Computed properties of K2Au4AsP (C2)

This crystal was modelled from KAu2P (I-42d) by making a 3 + 3 superlattice of P and As (110) planes.

How was it computed?
r2SCAN: meta-GGA DFT (VASP), gave the structure
HSE03: hybrid DFT (VASP), at the r2SCAN geometry

Computing times, on virtual CPUs of a shared Intel Xeon server
Method | k-points | One run
r2SCAN (VASP) | 3×3×3 | 5.8 min on 8 CPUs
TASK (VASP) | 3×3×3 | 28 min on 8 CPUs
HSE03 (VASP) | 2×2×2 | 15 min on 16 CPUs
One run is the wall time to compute the 24-atom cell from scratch, at fixed geometry with those k-points, plus any analysis of its bands, orbitals and charges, which differs between methods.

The formation energy's elemental references include orthorhombic P. HSE03 is the screened hybrid HSE with about the range that was first printed for it, which is shorter than HSE06's.

Where are the atoms?
The crystal is monoclinic, C2 (No. 5), with a = 8.032 Å, b = 15.155 Å, c = 12.975 Å, β = 108.0°. Its sites are As 4c (0.339, 0.4171, 0.1791), 2a (0, 0.1671, 0); P 2b (0, 0.4168, 1/2), 4c (0.328, 0.1670, 0.6551); K 4c (0.160, 0.4157, 0.8292), 2b (0, 0.9146, 1/2), 4c (0.165, 0.1649, 0.3371), 2a (0, 0.6664, 0); Au 4c (0.238, 0.5509, 0.2480), 4c (0.397, 0.0401, 0.5720), 4c (0.055, 0.0408, 0.9008), 4c (0.180, 0.2942, 0.0752), 4c (0.160, 0.2932, 0.5870), 4c (0.489, 0.2836, 0.2673).

What does the calculation predict?
Method | Band gap (eV) | Formation energy (eV/atom) | Volume per atom (Å³) | Harmonic-mean electron mass (m_e)
r2SCAN | 0.85 | −0.384 | 31.29 | 0.357
HSE03 | 1.14 | n/a | n/a | n/a

In r2SCAN the gap is indirect; the valence edge is mainly Au d and Au s; the conduction edge is mainly Au p, Au s and Au d. PBEsol in the program VASP disagrees on the band gap, giving 0.27 eV. TASK in the program VASP disagrees on the band gap, giving 1.43 eV. The hybrid HSE06 in the program VASP has no result, as its cell changes shape by over a third as it relaxes. The machine-learned potential PET-OMat-S has no result, as it relaxes the crystal to another structure.